Relaxed structures: PdNi2

In PdNi2, the spins of the Ni atoms were started parallel, alternating in sign from one plane of Ni to the next, or absent. Indices refer to the conventional cell of the ordered crystal (I4/mmm). On the cubic axes of the simpler crystal in which Ni and Pd aren't told apart, (100) is of the type {110} and (110) is of the type {100}. The atoms, the lattice and the sizes of the moments relaxed in each state.

PdNi2 (I4/mmm), spins ferromagnetic, relaxed in PBE (VASP):
{"group": "I4/mmm", "cell": {"a": 2.656, "c": 10.615}, "sites": [["Ni", "4e", 0, 0, 0.3241], ["Pd", "2a", 0, 0, 0]]}

PdNi2 (I4/mmm), spins alternating (100) planes, relaxed in PBE (VASP):
{"group": "I4/mmm", "cell": {"a": 2.675, "c": 10.389}, "sites": [["Ni", "4e", 0, 0, 0.3239], ["Pd", "2a", 0, 0, 0]]}

PdNi2 (started in I4/mmm), spins alternating (110) planes, relaxed in PBE (VASP):
{"group": "Fmmm", "cell": {"a": 3.763, "b": 3.778, "c": 10.488}, "sites": [["Ni", "8i", 0, 0, 0.3239], ["Pd", "4a", 0, 0, 0]]}

PdNi2 (I4/mmm), no spin, relaxed in PBE (VASP):
{"group": "I4/mmm", "cell": {"a": 2.675, "c": 10.391}, "sites": [["Ni", "4e", 0, 0, 0.3239], ["Pd", "2a", 0, 0, 0]]}
